Relaxed structures: InGeTe3

In InGeTe3, a fraction x of the Ge atoms was replaced by Si. Every composition used one cell of 10 atoms with 2 of these sites, and the atoms and the lattice relaxed.

InGeTe3 (R-3), relaxed in r2SCAN+D3(BJ) (our DFT code):
{"group": "R-3", "cell": {"a": 7.144, "c": 21.622}, "sites": [["Ge", "6c", 0, 0, 0.4443], ["In", "6c", 0, 0, 0.1664], ["Te", "18f", 0.0011, 0.3478, 0.4122]]}

InGeTe3 (R-3), relaxed in vdW-DF3-opt1 (Quantum ESPRESSO, second run):
{"group": "R-3", "cell": {"a": 7.146, "c": 21.069}, "sites": [["Ge", "6c", 0, 0, 0.4425], ["In", "6c", 0, 0, 0.166], ["Te", "18f", 0.0024, 0.6513, 0.4087]]}

InGeTe3 (R-3), relaxed in HSE06+D3(BJ) (our DFT code):
{"group": "R-3", "cell": {"a": 7.035, "c": 20.639}, "sites": [["Ge", "6c", 0, 0, 0.442], ["In", "6c", 0, 0, 0.1655], ["Te", "18f", 0.0033, 0.6518, 0.4085]]}

InGeTe3 (R-3), relaxed in LDA (CP2K):
{"group": "R-3", "cell": {"a": 7.072, "c": 20.964}, "sites": [["Ge", "6c", 0, 0, 0.4432], ["In", "6c", 0, 0, 0.1665], ["Te", "18f", 0.0013, 0.6514, 0.4095]]}

InSiTe3 (R-3), relaxed in r2SCAN+D3(BJ) (our DFT code):
{"group": "R-3", "cell": {"a": 7.073, "c": 21.656}, "sites": [["In", "6c", 0, 0, 0.1667], ["Si", "6c", 0, 0, 0.4466], ["Te", "18f", 0.0002, 0.6611, 0.4127]]}

InSiTe3 (R-3), relaxed in rVV10 (our DFT code):
{"group": "R-3", "cell": {"a": 7.211, "c": 21.461}, "sites": [["In", "6c", 0, 0, 0.1675], ["Si", "6c", 0, 0, 0.4454], ["Te", "18f", 0.0015, 0.3382, 0.5903]]}

InSiTe3 (R-3), relaxed in vdW-DF3-opt1 (Quantum ESPRESSO, second run):
{"group": "R-3", "cell": {"a": 7.078, "c": 21.168}, "sites": [["In", "6c", 0, 0, 0.1667], ["Si", "6c", 0, 0, 0.4451], ["Te", "18f", 0.0005, 0.6588, 0.4096]]}

InSiTe3 (R-3), relaxed in HSE06+D3(BJ) (our DFT code):
{"group": "R-3", "cell": {"a": 6.965, "c": 20.66}, "sites": [["In", "6c", 0, 0, 0.1664], ["Si", "6c", 0, 0, 0.4445], ["Te", "18f", 0.0011, 0.6591, 0.4091]]}

InSiTe3 (R-3), relaxed in LDA (CP2K):
{"group": "R-3", "cell": {"a": 7.007, "c": 21.052}, "sites": [["In", "6c", 0, 0, 0.1669], ["Si", "6c", 0, 0, 0.4455], ["Te", "18f", 0.0001, 0.6587, 0.4103]]}
